Relaxed structures: SrZnBiH

In SrZnBiH, every Sr atom was replaced by Ba or Pb. Each began in the structure of SrZnBiH, and the atoms and the lattice relaxed within its symmetry.

SrZnBiH (P3m1), relaxed in optPBE-vdW (VASP):
{"group": "P3m1", "cell": {"a": 4.575, "c": 5.118}, "sites": [["Bi", "1c", "2/3", "1/3", 0.5472], ["H", "1b", "1/3", "2/3", 0.0509], ["Sr", "1a", 0, 0, 0.9993], ["Zn", "1b", "1/3", "2/3", 0.3871]]}

BaZnBiH (P3m1), relaxed in optPBE-vdW (VASP):
{"group": "P3m1", "cell": {"a": 4.699, "c": 5.299}, "sites": [["Ba", "1a", 0, 0, 0.9915], ["Bi", "1c", "2/3", "1/3", 0.5318], ["H", "1b", "1/3", "2/3", 0.067], ["Zn", "1b", "1/3", "2/3", 0.3942]]}

BaZnBiH (P3m1), relaxed in r2SCAN (GPAW):
{"group": "P3m1", "cell": {"a": 4.648, "c": 5.295}, "sites": [["Ba", "1a", 0, 0, 0.9889], ["Bi", "1c", "2/3", "1/3", 0.5259], ["H", "1b", "1/3", "2/3", 0.0752], ["Zn", "1b", "1/3", "2/3", 0.3945]]}

PbZnBiH (P3m1), unstable to distortion according to a learned potential, relaxed in optPBE-vdW (VASP):
{"group": "P3m1", "cell": {"a": 4.572, "c": 5.034}, "sites": [["Bi", "1c", "2/3", "1/3", 0.5717], ["H", "1b", "1/3", "2/3", 0.0397], ["Pb", "1a", 0, 0, 0.9985], ["Zn", "1b", "1/3", "2/3", 0.3746]]}

BaZnBiH (P3m1), held on the lattice of SrZnBiH, relaxed in PBEsol (VASP):
{"group": "P3m1", "cell": {"a": 4.494, "c": 4.97}, "sites": [["Ba", "1a", 0, 0, 0.994], ["Bi", "1c", "2/3", "1/3", 0.5351], ["H", "1b", "1/3", "2/3", 0.0574], ["Zn", "1b", "1/3", "2/3", 0.398]]}

BaZnBiH (P3m1), held on the lattice of SrZnBiH, relaxed in optPBE-vdW (VASP):
{"group": "P3m1", "cell": {"a": 4.576, "c": 5.115}, "sites": [["Ba", "1a", 0, 0, 0.993], ["Bi", "1c", "2/3", "1/3", 0.5354], ["H", "1b", "1/3", "2/3", 0.0599], ["Zn", "1b", "1/3", "2/3", 0.3962]]}
